Relaxed structures: Cs2KInCl6

In Cs2KInCl6, one In atom in 4 was replaced by Cd, Hg or Pb. All runs used one cell of 40 atoms, in which the atoms and the lattice relaxed.

Cs2KInCl6 (Fm-3m), relaxed in r2SCAN:
{"group": "Fm-3m", "cell": {"a": 10.975}, "sites": [["Cl", "24e", 0, 0, 0.2703], ["Cs", "8c", 0.25, 0.25, 0.25], ["In", "4b", 0, 0, 0.5], ["K", "4a", 0, 0, 0]]}

Cs2KInCl6 (Fm-3m), relaxed in r2SCAN+rVV10:
{"group": "Fm-3m", "cell": {"a": 10.859}, "sites": [["Cl", "24e", 0, 0, 0.2688], ["Cs", "8c", 0.25, 0.25, 0.25], ["In", "4b", 0, 0, 0.5], ["K", "4a", 0, 0, 0]]}

Cs2KInCl6 (Fm-3m), relaxed in HSE12s:
{"group": "Fm-3m", "cell": {"a": 11.021}, "sites": [["Cl", "24e", 0, 0, 0.272], ["Cs", "8c", 0.25, 0.25, 0.25], ["In", "4b", 0, 0, 0.5], ["K", "4a", 0, 0, 0]]}

Cd substituting for In in Cs2KInCl6 (Fm-3m), 1 in 4, spin-polarized, relaxed in r2SCAN:
{"group": "Pm-3m", "cell": {"a": 10.982}, "sites": [["Cd", "1b", 0.5, 0.5, 0.5], ["Cl", "6e", 0, 0, 0.2706], ["Cl", "6f", 0.2665, 0.5, 0.5], ["Cl", "12h", 0, 0.2297, 0.5], ["Cs", "8g", 0.2512, 0.2512, 0.2512], ["In", "3d", 0, 0, 0.5], ["K", "1a", 0, 0, 0], ["K", "3c", 0, 0.5, 0.5]]}

Cd substituting for In in Cs2KInCl6 (Fm-3m), 1 in 4, spin-polarized, relaxed in PBEsol (doubtful):
{"group": "Pm-3m", "cell": {"a": 10.888}, "sites": [["Cd", "1b", 0.5, 0.5, 0.5], ["Cl", "6e", 0, 0, 0.27], ["Cl", "6f", 0.2661, 0.5, 0.5], ["Cl", "12h", 0, 0.2306, 0.5], ["Cs", "8g", 0.2525, 0.2525, 0.2525], ["In", "3d", 0, 0, 0.5], ["K", "1a", 0, 0, 0], ["K", "3c", 0, 0.5, 0.5]]}

Cd substituting for In in Cs2KInCl6 (Fm-3m), 1 in 4, spin-polarized, relaxed in r2SCAN+rVV10:
{"group": "Pm-3m", "cell": {"a": 10.863}, "sites": [["Cd", "1b", 0.5, 0.5, 0.5], ["Cl", "6e", 0, 0, 0.2691], ["Cl", "6f", 0.2656, 0.5, 0.5], ["Cl", "12h", 0, 0.2312, 0.5], ["Cs", "8g", 0.2509, 0.2509, 0.2509], ["In", "3d", 0, 0, 0.5], ["K", "1a", 0, 0, 0], ["K", "3c", 0, 0.5, 0.5]]}

Cd substituting for In in Cs2KInCl6 (Fm-3m), 1 in 4, spin-polarized, relaxed in HSE06:
{"group": "Pm-3m", "cell": {"a": 11.074}, "sites": [["Cd", "1b", 0.5, 0.5, 0.5], ["Cl", "6e", 0, 0, 0.2723], ["Cl", "6f", 0.2681, 0.5, 0.5], ["Cl", "12h", 0, 0.2279, 0.5], ["Cs", "8g", 0.2505, 0.2505, 0.2505], ["In", "3d", 0, 0, 0.5], ["K", "1a", 0, 0, 0], ["K", "3c", 0, 0.5, 0.5]]}

Cd substituting for In in Cs2KInCl6 (Fm-3m), 1 in 4, spin-polarized, relaxed in HSE12s:
{"group": "Pm-3m", "cell": {"a": 11.036}, "sites": [["Cd", "1b", 0.5, 0.5, 0.5], ["Cl", "6e", 0, 0, 0.2723], ["Cl", "6f", 0.2677, 0.5, 0.5], ["Cl", "12h", 0, 0.2278, 0.5], ["Cs", "8g", 0.2509, 0.2509, 0.2509], ["In", "3d", 0, 0, 0.5], ["K", "1a", 0, 0, 0], ["K", "3c", 0, 0.5, 0.5]]}

Hg substituting for In in Cs2KInCl6 (Fm-3m), 1 in 4, spin-polarized, relaxed in r2SCAN:
{"group": "Pm-3m", "cell": {"a": 10.989}, "sites": [["Cl", "6e", 0, 0, 0.2705], ["Cl", "6f", 0.2657, 0.5, 0.5], ["Cl", "12h", 0, 0.2296, 0.5], ["Cs", "8g", 0.2502, 0.2502, 0.2502], ["Hg", "1b", 0.5, 0.5, 0.5], ["In", "3d", 0, 0, 0.5], ["K", "1a", 0, 0, 0], ["K", "3c", 0, 0.5, 0.5]]}

Hg substituting for In in Cs2KInCl6 (Fm-3m), 1 in 4, spin-polarized, relaxed in PBEsol:
{"group": "Pm-3m", "cell": {"a": 10.897}, "sites": [["Cl", "6e", 0, 0, 0.2697], ["Cl", "6f", 0.2652, 0.5, 0.5], ["Cl", "12h", 0, 0.2305, 0.5], ["Cs", "8g", 0.2506, 0.2506, 0.2506], ["Hg", "1b", 0.5, 0.5, 0.5], ["In", "3d", 0, 0, 0.5], ["K", "1a", 0, 0, 0], ["K", "3c", 0, 0.5, 0.5]]}

Hg substituting for In in Cs2KInCl6 (Fm-3m), 1 in 4, spin-polarized, relaxed in r2SCAN+rVV10:
{"group": "Pm-3m", "cell": {"a": 10.872}, "sites": [["Cl", "6e", 0, 0, 0.2691], ["Cl", "6f", 0.2646, 0.5, 0.5], ["Cl", "12h", 0, 0.231, 0.5], ["Cs", "8g", 0.2502, 0.2502, 0.2502], ["Hg", "1b", 0.5, 0.5, 0.5], ["In", "3d", 0, 0, 0.5], ["K", "1a", 0, 0, 0], ["K", "3c", 0, 0.5, 0.5]]}

Hg substituting for In in Cs2KInCl6 (Fm-3m), 1 in 4, spin-polarized, relaxed in HSE06:
{"group": "Pm-3m", "cell": {"a": 11.082}, "sites": [["Cl", "6e", 0, 0, 0.2722], ["Cl", "6f", 0.2675, 0.5, 0.5], ["Cl", "12h", 0, 0.2277, 0.5], ["Cs", "8g", 0.25, 0.25, 0.25], ["Hg", "1b", 0.5, 0.5, 0.5], ["In", "3d", 0, 0, 0.5], ["K", "1a", 0, 0, 0], ["K", "3c", 0, 0.5, 0.5]]}

Hg substituting for In in Cs2KInCl6 (Fm-3m), 1 in 4, spin-polarized, relaxed in HSE12s:
{"group": "Pm-3m", "cell": {"a": 11.041}, "sites": [["Cl", "6e", 0, 0, 0.2722], ["Cl", "6f", 0.2673, 0.5, 0.5], ["Cl", "12h", 0, 0.2277, 0.5], ["Cs", "8g", 0.2499, 0.2499, 0.2499], ["Hg", "1b", 0.5, 0.5, 0.5], ["In", "3d", 0, 0, 0.5], ["K", "1a", 0, 0, 0], ["K", "3c", 0, 0.5, 0.5]]}

Pb substituting for In in Cs2KInCl6 (Fm-3m), 1 in 4, spin-polarized, relaxed in r2SCAN:
{"group": "Pm-3m", "cell": {"a": 11.059}, "sites": [["Cl", "6e", 0, 0, 0.2708], ["Cl", "6f", 0.2596, 0.5, 0.5], ["Cl", "12h", 0, 0.2283, 0.5], ["Cs", "8g", 0.248, 0.248, 0.248], ["In", "3d", 0, 0, 0.5], ["K", "1a", 0, 0, 0], ["K", "3c", 0, 0.5, 0.5], ["Pb", "1b", 0.5, 0.5, 0.5]]}

Pb substituting for In in Cs2KInCl6 (Fm-3m), 1 in 4, spin-polarized, relaxed in PBEsol:
{"group": "Pm-3m", "cell": {"a": 10.971}, "sites": [["Cl", "6e", 0, 0, 0.2699], ["Cl", "6f", 0.2588, 0.5, 0.5], ["Cl", "12h", 0, 0.229, 0.5], ["Cs", "8g", 0.2476, 0.2476, 0.2476], ["In", "3d", 0, 0, 0.5], ["K", "1a", 0, 0, 0], ["K", "3c", 0, 0.5, 0.5], ["Pb", "1b", 0.5, 0.5, 0.5]]}

Pb substituting for In in Cs2KInCl6 (Fm-3m), 1 in 4, spin-polarized, relaxed in r2SCAN+rVV10:
{"group": "Pm-3m", "cell": {"a": 10.94}, "sites": [["Cl", "6e", 0, 0, 0.2693], ["Cl", "6f", 0.2586, 0.5, 0.5], ["Cl", "12h", 0, 0.2299, 0.5], ["Cs", "8g", 0.2482, 0.2482, 0.2482], ["In", "3d", 0, 0, 0.5], ["K", "1a", 0, 0, 0], ["K", "3c", 0, 0.5, 0.5], ["Pb", "1b", 0.5, 0.5, 0.5]]}
